Relaxed structures: CuAuSn

In CuAuSn, one Au atom in 10 was replaced by Li, Ga or In. All runs used one cell of 30 atoms, in which the atoms and the lattice relaxed.

CuAuSn (I4/mmm), relaxed in r2SCAN+D3(BJ)-ATM:
{"group": "I4/mmm", "cell": {"a": 4.099, "c": 12.756}, "sites": [["Au", "4e", 0, 0, 0.1313], ["Cu", "4c", 0, 0.5, 0], ["Sn", "4e", 0, 0, 0.3456]]}

CuAuSn (I4/mmm), relaxed in HSEsol:
{"group": "I4/mmm", "cell": {"a": 4.059, "c": 12.818}, "sites": [["Au", "4e", 0, 0, 0.1307], ["Cu", "4c", 0, 0.5, 0], ["Sn", "4e", 0, 0, 0.3425]]}

Li substituting for Au in CuAuSn (I4/mmm), 1 in 10, relaxed in r2SCAN:
{"group": "I4", "cell": {"a": 9.215, "c": 12.714}, "sites": [["Au", "2a", 0, 0, 0.7211], ["Au", "8c", 0.0961, 0.6986, 0.968], ["Au", "8c", 0.101, 0.7005, 0.233], ["Cu", "4b", 0, 0.5, 0.1024], ["Cu", "8c", 0.0932, 0.187, 0.1008], ["Cu", "8c", 0.097, 0.2028, 0.5952], ["Li", "2a", 0, 0, 0.4785], ["Sn", "2a", 0, 0, 0.2633], ["Sn", "2a", 0, 0, 0.9373], ["Sn", "8c", 0.101, 0.7007, 0.7515], ["Sn", "8c", 0.1056, 0.6987, 0.4502]]}

Li substituting for Au in CuAuSn (I4/mmm), 1 in 10, relaxed in PBEsol:
{"group": "I4", "cell": {"a": 9.128, "c": 12.696}, "sites": [["Au", "2a", 0, 0, 0.7209], ["Au", "8c", 0.096, 0.6987, 0.9687], ["Au", "8c", 0.1007, 0.7004, 0.232], ["Cu", "4b", 0, 0.5, 0.1021], ["Cu", "8c", 0.0939, 0.1877, 0.1007], ["Cu", "8c", 0.0981, 0.2022, 0.5953], ["Li", "2a", 0, 0, 0.4802], ["Sn", "2a", 0, 0, 0.2657], ["Sn", "2a", 0, 0, 0.9364], ["Sn", "8c", 0.1008, 0.7007, 0.7531], ["Sn", "8c", 0.1043, 0.6998, 0.4483]]}

Li substituting for Au in CuAuSn (I4/mmm), 1 in 10, relaxed in r2SCAN+D3(BJ)-ATM:
{"group": "I4", "cell": {"a": 9.16, "c": 12.695}, "sites": [["Au", "2a", 0, 0, 0.722], ["Au", "8c", 0.0961, 0.6986, 0.9676], ["Au", "8c", 0.101, 0.7004, 0.2332], ["Cu", "4b", 0, 0.5, 0.1022], ["Cu", "8c", 0.0935, 0.1875, 0.1008], ["Cu", "8c", 0.0974, 0.2021, 0.5951], ["Li", "2a", 0, 0, 0.4788], ["Sn", "2a", 0, 0, 0.2645], ["Sn", "2a", 0, 0, 0.9375], ["Sn", "8c", 0.1008, 0.7007, 0.7518], ["Sn", "8c", 0.105, 0.6994, 0.4497]]}

Li substituting for Au in CuAuSn (I4/mmm), 1 in 10, relaxed in HSE06:
{"group": "I4", "cell": {"a": 9.186, "c": 12.904}, "sites": [["Au", "2a", 0, 0, 0.7233], ["Au", "8c", 0.0972, 0.6978, 0.968], ["Au", "8c", 0.1006, 0.7007, 0.2328], ["Cu", "4b", 0, 0.5, 0.1023], ["Cu", "8c", 0.0945, 0.1898, 0.1005], ["Cu", "8c", 0.0986, 0.2006, 0.5954], ["Li", "2a", 0, 0, 0.4782], ["Sn", "2a", 0, 0, 0.2663], ["Sn", "2a", 0, 0, 0.936], ["Sn", "8c", 0.0996, 0.7015, 0.755], ["Sn", "8c", 0.1055, 0.6981, 0.4463]]}

Ga substituting for Au in CuAuSn (I4/mmm), 1 in 10, relaxed in r2SCAN:
{"group": "I4", "cell": {"a": 9.262, "c": 12.668}, "sites": [["Au", "2a", 0, 0, 0.7326], ["Au", "8c", 0.1025, 0.6999, 0.9704], ["Au", "8c", 0.1039, 0.7015, 0.2304], ["Cu", "4b", 0, 0.5, 0.1022], ["Cu", "8c", 0.0965, 0.1934, 0.5947], ["Cu", "8c", 0.0968, 0.1991, 0.1008], ["Ga", "2a", 0, 0, 0.4748], ["Sn", "2a", 0, 0, 0.2565], ["Sn", "2a", 0, 0, 0.9474], ["Sn", "8c", 0.0987, 0.7006, 0.7532], ["Sn", "8c", 0.1031, 0.6918, 0.4465]]}

Ga substituting for Au in CuAuSn (I4/mmm), 1 in 10, relaxed in PBEsol:
{"group": "I4", "cell": {"a": 9.179, "c": 12.652}, "sites": [["Au", "2a", 0, 0, 0.7312], ["Au", "8c", 0.1024, 0.7, 0.9709], ["Au", "8c", 0.1031, 0.7018, 0.2298], ["Cu", "4b", 0, 0.5, 0.1021], ["Cu", "8c", 0.0973, 0.1995, 0.1004], ["Cu", "8c", 0.0975, 0.1944, 0.5954], ["Ga", "2a", 0, 0, 0.4763], ["Sn", "2a", 0, 0, 0.2576], ["Sn", "2a", 0, 0, 0.946], ["Sn", "8c", 0.0988, 0.7004, 0.7545], ["Sn", "8c", 0.1026, 0.692, 0.4452]]}

Ga substituting for Au in CuAuSn (I4/mmm), 1 in 10, relaxed in r2SCAN+D3(BJ)-ATM:
{"group": "I4", "cell": {"a": 9.209, "c": 12.648}, "sites": [["Au", "2a", 0, 0, 0.7327], ["Au", "8c", 0.1024, 0.7001, 0.9698], ["Au", "8c", 0.1034, 0.7015, 0.2308], ["Cu", "4b", 0, 0.5, 0.102], ["Cu", "8c", 0.0969, 0.1937, 0.5949], ["Cu", "8c", 0.097, 0.1991, 0.1008], ["Ga", "2a", 0, 0, 0.4749], ["Sn", "2a", 0, 0, 0.2572], ["Sn", "2a", 0, 0, 0.9471], ["Sn", "8c", 0.0987, 0.7005, 0.7533], ["Sn", "8c", 0.1028, 0.6921, 0.4464]]}

Ga substituting for Au in CuAuSn (I4/mmm), 1 in 10, relaxed in HSE06:
{"group": "I4", "cell": {"a": 9.245, "c": 12.834}, "sites": [["Au", "2a", 0, 0, 0.7307], ["Au", "8c", 0.1017, 0.7007, 0.9698], ["Au", "8c", 0.1023, 0.702, 0.231], ["Cu", "4b", 0, 0.5, 0.1018], ["Cu", "8c", 0.0979, 0.1997, 0.1006], ["Cu", "8c", 0.0985, 0.1958, 0.5955], ["Ga", "2a", 0, 0, 0.4758], ["Sn", "2a", 0, 0, 0.2594], ["Sn", "2a", 0, 0, 0.9437], ["Sn", "8c", 0.0984, 0.7008, 0.7559], ["Sn", "8c", 0.1029, 0.6918, 0.4439]]}

In substituting for Au in CuAuSn (I4/mmm), 1 in 10, relaxed in r2SCAN:
{"group": "I4", "cell": {"a": 9.315, "c": 12.709}, "sites": [["Au", "2a", 0, 0, 0.7261], ["Au", "8c", 0.099, 0.7009, 0.232], ["Au", "8c", 0.1024, 0.7023, 0.9696], ["Cu", "4b", 0, 0.5, 0.1016], ["Cu", "8c", 0.0989, 0.1995, 0.1009], ["Cu", "8c", 0.0995, 0.2047, 0.5994], ["In", "2a", 0, 0, 0.4716], ["Sn", "2a", 0, 0, 0.246], ["Sn", "2a", 0, 0, 0.9435], ["Sn", "8c", 0.0997, 0.7019, 0.7531], ["Sn", "8c", 0.105, 0.6863, 0.4475]]}

In substituting for Au in CuAuSn (I4/mmm), 1 in 10, relaxed in PBEsol:
{"group": "I4", "cell": {"a": 9.228, "c": 12.694}, "sites": [["Au", "2a", 0, 0, 0.7266], ["Au", "8c", 0.0992, 0.7014, 0.231], ["Au", "8c", 0.1033, 0.7019, 0.9707], ["Cu", "4b", 0, 0.5, 0.1017], ["Cu", "8c", 0.0994, 0.2014, 0.1006], ["Cu", "8c", 0.0994, 0.2034, 0.5998], ["In", "2a", 0, 0, 0.4711], ["Sn", "2a", 0, 0, 0.246], ["Sn", "2a", 0, 0, 0.9434], ["Sn", "8c", 0.0996, 0.7017, 0.7547], ["Sn", "8c", 0.1042, 0.6861, 0.4457]]}

In substituting for Au in CuAuSn (I4/mmm), 1 in 10, relaxed in r2SCAN+D3(BJ)-ATM:
{"group": "I4", "cell": {"a": 9.263, "c": 12.687}, "sites": [["Au", "2a", 0, 0, 0.7267], ["Au", "8c", 0.0992, 0.701, 0.2324], ["Au", "8c", 0.1027, 0.7023, 0.9692], ["Cu", "4b", 0, 0.5, 0.1016], ["Cu", "8c", 0.0986, 0.1993, 0.1009], ["Cu", "8c", 0.0997, 0.2044, 0.5993], ["In", "2a", 0, 0, 0.4712], ["Sn", "2a", 0, 0, 0.2464], ["Sn", "2a", 0, 0, 0.9434], ["Sn", "8c", 0.0998, 0.7016, 0.7532], ["Sn", "8c", 0.1048, 0.6864, 0.4474]]}

In substituting for Au in CuAuSn (I4/mmm), 1 in 10, relaxed in HSE06:
{"group": "I4", "cell": {"a": 9.294, "c": 12.887}, "sites": [["Au", "2a", 0, 0, 0.7267], ["Au", "8c", 0.0991, 0.7015, 0.2321], ["Au", "8c", 0.1035, 0.702, 0.9697], ["Cu", "4b", 0, 0.5, 0.1015], ["Cu", "8c", 0.099, 0.2008, 0.1008], ["Cu", "8c", 0.1002, 0.2037, 0.5997], ["In", "2a", 0, 0, 0.4705], ["Sn", "2a", 0, 0, 0.2478], ["Sn", "2a", 0, 0, 0.9411], ["Sn", "8c", 0.0987, 0.7019, 0.7563], ["Sn", "8c", 0.1055, 0.6849, 0.4442]]}

In substituting for Au in CuAuSn (I4/mmm), 1 in 10, relaxed in HSEsol:
{"group": "I4", "cell": {"a": 9.179, "c": 12.735}, "sites": [["Au", "2a", 0, 0, 0.7274], ["Au", "8c", 0.0994, 0.7014, 0.2318], ["Au", "8c", 0.1038, 0.7019, 0.9698], ["Cu", "4b", 0, 0.5, 0.1014], ["Cu", "8c", 0.0989, 0.2012, 0.1008], ["Cu", "8c", 0.1002, 0.2028, 0.5996], ["In", "2a", 0, 0, 0.4705], ["Sn", "2a", 0, 0, 0.2476], ["Sn", "2a", 0, 0, 0.9421], ["Sn", "8c", 0.0988, 0.7016, 0.7559], ["Sn", "8c", 0.105, 0.6851, 0.4444]]}
